Relaxed structures: In6P2As3Sb

In In6P2As3Sb, one P atom in 4 (site 1 of 2) was replaced by Si, S or Se. All runs used one cell of 24 atoms, in which the atoms and the lattice relaxed.

In6P2As3Sb (P1), relaxed in r2SCAN (our DFT code):
24
Lattice="-2.5066 -4.3167 7.0793 2.506 -4.3162 -7.0792 11.2571 2.159 -0.0075" pbc="T T T"
In 13.697 -2.158 -7.055
In 5.138 -4.316 -3.613
In 8.768 -2.157 -3.582
As 11.219 -2.158 -2.656
Sb 3.73 -6.474 -2.649
As 7.563 -4.315 -2.638
Sb 3.731 -2.158 -2.649
In 7.49 -4.316 0.036
In 11.191 -2.158 0.024
In 7.491 0.001 0.035
In 3.831 -6.474 0.122
In 3.831 -2.158 0.122
P 9.959 -4.316 0.847
P 9.96 0 0.847
P 6.294 -6.474 0.91
As 2.494 -4.316 0.866
P 6.294 -2.157 0.91
As 2.494 0 0.866
In 9.879 -4.316 3.428
In 9.879 0 3.428
In 2.631 -4.316 3.466
In 6.262 -2.158 3.498
As 5.057 -4.316 4.441
As 8.713 -2.158 4.423

In6P2As3Sb (P1), relaxed in PBEsol (our DFT code):
24
Lattice="-2.4967 -4.2965 7.0489 2.496 -4.2955 -7.0485 11.205 2.1488 -0.0103" pbc="T T T"
In 13.633 -2.147 -7.026
In 5.114 -4.295 -3.599
In 8.728 -2.147 -3.57
Sb 3.712 -6.443 -2.637
As 7.529 -4.295 -2.626
Sb 3.712 -2.147 -2.637
As 11.17 -2.148 -2.646
In 7.455 -4.295 0.036
In 11.137 -2.148 0.023
In 7.455 0.001 0.036
In 3.816 -6.444 0.122
In 3.817 -2.148 0.122
P 9.913 -4.296 0.84
P 9.913 0 0.84
P 6.267 -6.443 0.904
As 2.48 -4.296 0.859
P 6.267 -2.147 0.904
As 2.481 0 0.859
In 9.832 -4.296 3.408
In 9.832 0 3.408
In 2.618 -4.296 3.45
In 6.232 -2.147 3.479
As 5.033 -4.295 4.423
As 8.673 -2.148 4.403

In6P2As3Sb (P1), relaxed in r2SCAN+rVV10 (our DFT code):
24
Lattice="-2.4961 -4.2975 7.0495 2.4954 -4.2969 -7.0493 11.2092 2.1494 -0.0078" pbc="T T T"
In 13.64 -2.148 -7.025
In 5.117 -4.297 -3.599
In 8.732 -2.148 -3.566
Sb 3.712 -6.445 -2.638
As 7.531 -4.296 -2.626
Sb 3.713 -2.148 -2.638
As 11.173 -2.148 -2.643
In 7.457 -4.296 0.035
In 11.144 -2.148 0.025
In 7.458 0.001 0.035
In 3.815 -6.445 0.123
In 3.816 -2.148 0.123
P 9.917 -4.297 0.841
P 9.917 0 0.841
P 6.268 -6.445 0.906
As 2.482 -4.297 0.86
P 6.269 -2.148 0.906
As 2.482 0 0.86
In 9.835 -4.297 3.412
In 9.835 0 3.412
In 2.621 -4.297 3.451
In 6.236 -2.148 3.484
As 5.036 -4.296 4.424
As 8.677 -2.149 4.406

In6P2As3Sb (P1), relaxed in LDA (CP2K):
24
Lattice="-2.4801 -4.2678 7.0004 2.4795 -4.2668 -7 11.1265 2.1345 -0.0117" pbc="T T T"
In 13.539 -2.133 -6.979
In 5.074 -4.267 -3.572
In 8.667 -2.132 -3.547
Sb 3.688 -6.4 -2.62
As 7.475 -4.266 -2.61
Sb 3.689 -2.133 -2.62
As 11.092 -2.133 -2.628
In 7.403 -4.266 0.034
In 11.059 -2.133 0.021
In 7.404 0.001 0.034
In 3.788 -6.4 0.117
In 3.788 -2.133 0.117
P 9.844 -4.267 0.835
P 9.844 0 0.834
P 6.222 -6.4 0.896
As 2.463 -4.267 0.853
P 6.223 -2.133 0.896
As 2.463 0.001 0.853
In 2.594 -4.267 3.428
In 9.766 -4.268 3.386
In 9.767 0 3.386
In 6.187 -2.133 3.454
As 4.996 -4.266 4.391
As 8.612 -2.134 4.372

Si substituting for P (site 1 of 2) in In6P2As3Sb (P1), 1 in 4, relaxed in r2SCAN (our DFT code):
24
Lattice="-2.5075 -4.324 7.0928 2.5068 -4.2796 -7.066 11.3088 2.1517 0.0026" pbc="T T T"
In 13.721 -2.137 -7.031
In 5.198 -4.306 -3.601
In 8.821 -2.15 -3.596
Sb 3.707 -6.442 -2.621
As 7.606 -4.277 -2.6
Sb 3.739 -2.138 -2.641
As 11.266 -2.137 -2.612
In 7.516 -4.325 0.083
In 3.875 -2.149 0.149
In 11.258 -2.145 0.063
In 7.506 0.017 0.072
In 3.863 -6.462 0.181
P 9.993 -0.017 0.844
Si 6.314 -6.447 0.924
As 2.497 -4.293 0.881
P 10.014 -4.285 0.867
P 6.335 -2.151 0.916
As 2.469 -0.008 0.858
In 9.922 -4.318 3.446
In 9.912 -0.005 3.418
In 2.699 -4.307 3.486
In 6.286 -2.162 3.502
As 8.748 -2.16 4.439
As 5.104 -4.325 4.479

Si substituting for P (site 1 of 2) in In6P2As3Sb (P1), 1 in 4, relaxed in PBEsol (our DFT code):
24
Lattice="-2.5027 -4.3002 7.0653 2.5016 -4.2575 -7.0397 11.2742 2.1407 -0.0014" pbc="T T T"
In 13.674 -2.127 -7.009
In 5.19 -4.284 -3.592
In 8.799 -2.136 -3.587
Sb 3.693 -6.408 -2.609
As 7.587 -4.253 -2.59
Sb 3.724 -2.127 -2.631
As 11.234 -2.127 -2.604
In 7.497 -4.297 0.082
In 11.219 -2.132 0.061
In 7.485 0.014 0.072
In 3.849 -6.429 0.183
In 3.867 -2.137 0.151
As 2.455 -0.009 0.85
P 9.957 -0.017 0.834
Si 6.294 -6.412 0.914
As 2.485 -4.269 0.874
P 9.98 -4.262 0.856
P 6.316 -2.14 0.91
In 9.888 -4.294 3.422
In 9.88 -0.005 3.395
In 2.695 -4.283 3.47
In 6.269 -2.15 3.483
As 8.722 -2.148 4.419
As 5.09 -4.302 4.464

Si substituting for P (site 1 of 2) in In6P2As3Sb (P1), 1 in 4, relaxed in r2SCAN+rVV10 (our DFT code):
24
Lattice="-2.4967 -4.3048 7.062 2.4957 -4.2588 -7.0343 11.2625 2.142 0.0034" pbc="T T T"
In 13.663 -2.126 -7
In 5.179 -4.287 -3.585
In 8.787 -2.139 -3.579
Sb 3.688 -6.411 -2.607
As 7.576 -4.255 -2.585
Sb 3.721 -2.127 -2.629
As 11.221 -2.127 -2.597
In 7.486 -4.304 0.083
In 11.214 -2.135 0.066
In 7.474 0.016 0.072
In 3.845 -6.434 0.183
In 3.86 -2.139 0.15
P 9.951 -0.017 0.837
Si 6.288 -6.417 0.921
As 2.486 -4.272 0.877
P 9.973 -4.264 0.862
P 6.31 -2.141 0.914
As 2.455 -0.009 0.853
In 9.88 -4.298 3.43
In 9.87 -0.005 3.401
In 2.69 -4.286 3.472
In 6.261 -2.152 3.489
As 8.714 -2.149 4.422
As 5.085 -4.306 4.463

Si substituting for P (site 1 of 2) in In6P2As3Sb (P1), 1 in 4, relaxed in LDA (CP2K):
24
Lattice="-2.4849 -4.2716 7.0182 2.4838 -4.2261 -6.9909 11.1945 2.1257 -0.0017" pbc="T T T"
In 13.579 -2.109 -6.961
In 5.147 -4.254 -3.565
In 8.737 -2.122 -3.563
Sb 3.666 -6.36 -2.59
As 7.531 -4.222 -2.571
Sb 3.699 -2.112 -2.613
As 11.154 -2.111 -2.587
In 7.446 -4.268 0.081
In 3.838 -2.123 0.146
In 11.141 -2.119 0.06
In 7.434 0.014 0.07
In 3.825 -6.383 0.179
As 2.439 -0.007 0.843
P 9.888 -0.017 0.829
Si 6.251 -6.368 0.91
As 2.468 -4.241 0.869
P 9.909 -4.231 0.854
P 6.271 -2.125 0.903
In 2.669 -4.252 3.45
In 9.823 -4.265 3.405
In 9.813 -0.006 3.374
In 6.223 -2.137 3.46
As 5.051 -4.274 4.434
As 8.659 -2.133 4.39

S substituting for P (site 1 of 2) in In6P2As3Sb (P1), 1 in 4, relaxed in r2SCAN (our DFT code):
24
Lattice="-2.5306 -4.3755 7.0928 2.5198 -4.3596 -7.0868 11.2771 2.1978 -0.0329" pbc="T T T"
In 13.723 -2.164 -7.086
In 5.122 -4.345 -3.613
In 8.779 -2.171 -3.517
Sb 3.758 -6.539 -2.665
As 7.571 -4.372 -2.674
Sb 3.733 -2.172 -2.668
As 11.261 -2.169 -2.694
In 7.534 -4.287 -0.001
In 11.189 -2.176 0.003
In 7.545 -0.067 0.004
In 3.749 -6.551 0.111
In 3.822 -2.183 0.108
P 9.98 -4.361 0.828
P 9.996 0.018 0.834
S 6.303 -6.537 0.9
As 2.495 -4.35 0.863
P 6.288 -2.178 0.9
As 2.503 -0.011 0.866
In 9.861 -4.353 3.409
In 9.883 0 3.418
In 2.596 -4.377 3.473
In 6.289 -2.181 3.494
As 5.044 -4.342 4.419
As 8.739 -2.173 4.414

S substituting for P (site 1 of 2) in In6P2As3Sb (P1), 1 in 4, relaxed in PBEsol (our DFT code):
24
Lattice="-2.5139 -4.3441 7.0619 2.5146 -4.3437 -7.0614 11.2204 2.1711 -0.0332" pbc="T T T"
In 13.66 -2.171 -7.061
In 5.102 -4.33 -3.605
In 8.743 -2.172 -3.508
As 7.538 -4.366 -2.667
Sb 3.715 -2.172 -2.655
As 11.217 -2.175 -2.685
In 7.505 -4.269 -0.004
In 11.131 -2.177 -0.002
In 7.51 -0.075 0.004
In 3.746 -6.516 0.105
In 3.806 -2.171 0.107
P 9.94 -4.353 0.823
P 9.949 0.005 0.829
S 6.287 -6.513 0.89
As 2.481 -4.331 0.854
P 6.258 -2.174 0.897
As 2.487 -0.013 0.86
In 9.82 -4.338 3.388
In 9.836 -0.01 3.4
In 2.587 -4.357 3.455
In 6.263 -2.173 3.477
As 5.024 -4.323 4.399
Sb 1.235 -2.171 4.402
As 8.703 -2.173 4.396

S substituting for P (site 1 of 2) in In6P2As3Sb (P1), 1 in 4, relaxed in r2SCAN+rVV10 (our DFT code):
24
Lattice="-2.5191 -4.3553 7.0607 2.5093 -4.3406 -7.0552 11.2241 2.1867 -0.034" pbc="T T T"
In 13.661 -2.156 -7.055
In 5.099 -4.326 -3.599
In 8.738 -2.162 -3.502
Sb 3.741 -6.51 -2.652
As 7.536 -4.355 -2.663
Sb 3.714 -2.163 -2.657
As 11.211 -2.161 -2.682
In 7.497 -4.269 -0.003
In 11.136 -2.167 0.002
In 7.507 -0.067 0.004
In 3.737 -6.521 0.113
In 3.804 -2.173 0.107
P 9.934 -4.344 0.821
P 9.95 0.017 0.827
S 6.279 -6.508 0.895
As 2.482 -4.332 0.856
P 6.258 -2.169 0.896
As 2.491 -0.011 0.859
In 9.812 -4.335 3.39
In 9.836 -0.001 3.401
In 2.584 -4.357 3.455
In 6.26 -2.172 3.479
As 5.021 -4.322 4.4
As 8.7 -2.164 4.395

S substituting for P (site 1 of 2) in In6P2As3Sb (P1), 1 in 4, relaxed in LDA (CP2K):
24
Lattice="-2.4974 -4.3137 7.0114 2.4979 -4.3124 -7.0104 11.1385 2.1559 -0.0359" pbc="T T T"
In 13.563 -2.154 -7.014
In 5.061 -4.299 -3.577
In 8.679 -2.156 -3.488
As 11.135 -2.159 -2.667
As 7.482 -4.334 -2.65
Sb 3.691 -2.156 -2.639
In 7.448 -4.242 -0.005
In 11.05 -2.162 -0.005
In 7.454 -0.072 0.003
In 3.723 -6.47 0.103
In 3.777 -2.157 0.101
As 2.463 -4.301 0.848
P 9.867 -4.323 0.816
P 9.878 0.006 0.822
S 6.242 -6.466 0.88
P 6.211 -2.159 0.888
As 2.469 -0.013 0.854
In 2.563 -4.325 3.431
In 9.751 -4.308 3.364
In 6.215 -2.157 3.45
In 9.766 -0.01 3.376
As 4.985 -4.292 4.366
Sb 1.225 -2.155 4.371
As 8.638 -2.158 4.362

Se substituting for P (site 1 of 2) in In6P2As3Sb (P1), 1 in 4, relaxed in r2SCAN (our DFT code):
24
Lattice="-2.533 -4.3795 7.1121 2.5321 -4.3788 -7.112 11.3118 2.1907 -0.03" pbc="T T T"
In 13.758 -2.193 -7.11
In 5.143 -4.361 -3.623
In 8.82 -2.188 -3.465
As 7.6 -4.399 -2.685
Sb 3.742 -2.19 -2.675
As 11.317 -2.191 -2.686
In 7.605 -4.252 -0.022
In 11.251 -2.184 0.014
In 7.598 -0.124 -0.019
In 3.676 -6.573 0.075
In 3.842 -2.186 0.105
P 10.039 -4.373 0.831
P 10.031 -0.004 0.831
Se 6.328 -6.565 0.887
As 2.506 -4.351 0.878
P 6.313 -2.19 0.904
As 2.488 -0.029 0.875
In 9.896 -4.371 3.416
In 9.907 -0.007 3.417
In 2.611 -4.397 3.494
In 6.321 -2.188 3.506
As 5.069 -4.356 4.429
Sb 1.235 -2.188 4.413
As 8.773 -2.187 4.428

Se substituting for P (site 1 of 2) in In6P2As3Sb (P1), 1 in 4, relaxed in PBEsol (our DFT code):
24
Lattice="-2.5227 -4.3589 7.0799 2.5217 -4.3577 -7.0795 11.2592 2.1804 -0.0323" pbc="T T T"
In 13.693 -2.182 -7.077
In 5.119 -4.338 -3.608
In 8.781 -2.178 -3.453
As 7.565 -4.381 -2.674
Sb 3.722 -2.18 -2.663
As 11.27 -2.181 -2.673
In 7.567 -4.233 -0.021
In 11.193 -2.174 0.013
In 7.561 -0.121 -0.018
In 3.663 -6.542 0.074
In 3.826 -2.176 0.104
P 9.993 -4.353 0.825
P 9.985 -0.003 0.825
Se 6.298 -6.534 0.882
As 2.49 -4.329 0.871
P 6.283 -2.18 0.9
As 2.474 -0.031 0.868
In 9.847 -4.351 3.396
In 9.863 -0.008 3.398
In 2.597 -4.378 3.476
In 6.295 -2.178 3.487
As 5.044 -4.333 4.409
Sb 1.229 -2.178 4.39
As 8.736 -2.176 4.409

Se substituting for P (site 1 of 2) in In6P2As3Sb (P1), 1 in 4, relaxed in r2SCAN+rVV10 (our DFT code):
24
Lattice="-2.5222 -4.3606 7.0792 2.5213 -4.3599 -7.0791 11.259 2.1814 -0.0315" pbc="T T T"
In 13.695 -2.183 -7.077
In 5.119 -4.342 -3.607
In 8.78 -2.179 -3.45
As 7.566 -4.381 -2.674
Sb 3.722 -2.181 -2.664
As 11.267 -2.181 -2.673
In 7.567 -4.234 -0.024
In 11.199 -2.175 0.013
In 7.56 -0.122 -0.02
In 3.662 -6.545 0.077
In 3.824 -2.176 0.104
P 9.992 -4.355 0.823
P 9.985 -0.003 0.823
Se 6.3 -6.536 0.882
As 2.494 -4.333 0.872
P 6.283 -2.181 0.9
As 2.476 -0.03 0.868
In 9.845 -4.352 3.397
In 9.86 -0.007 3.399
In 2.598 -4.378 3.477
In 6.292 -2.179 3.49
As 5.045 -4.337 4.408
Sb 1.228 -2.179 4.393
As 8.733 -2.177 4.409

Se substituting for P (site 1 of 2) in In6P2As3Sb (P1), 1 in 4, relaxed in LDA (CP2K):
24
Lattice="-2.5051 -4.3279 7.0294 2.5042 -4.3266 -7.0289 11.177 2.1647 -0.0334" pbc="T T T"
In 13.595 -2.166 -7.028
In 5.078 -4.308 -3.58
In 8.716 -2.162 -3.432
As 7.508 -4.35 -2.657
As 11.188 -2.165 -2.655
Sb 3.696 -2.164 -2.645
In 7.511 -4.205 -0.022
In 11.112 -2.16 0.011
In 7.505 -0.118 -0.018
In 3.642 -6.495 0.072
In 3.797 -2.16 0.099
P 9.921 -4.323 0.819
P 9.914 -0.003 0.819
Se 6.254 -6.487 0.873
As 2.472 -4.299 0.864
P 6.236 -2.164 0.892
As 2.456 -0.03 0.862
In 9.779 -4.32 3.373
In 9.793 -0.007 3.375
In 2.573 -4.346 3.452
In 6.247 -2.162 3.462
As 5.005 -4.302 4.375
Sb 1.219 -2.162 4.36
As 8.672 -2.161 4.377
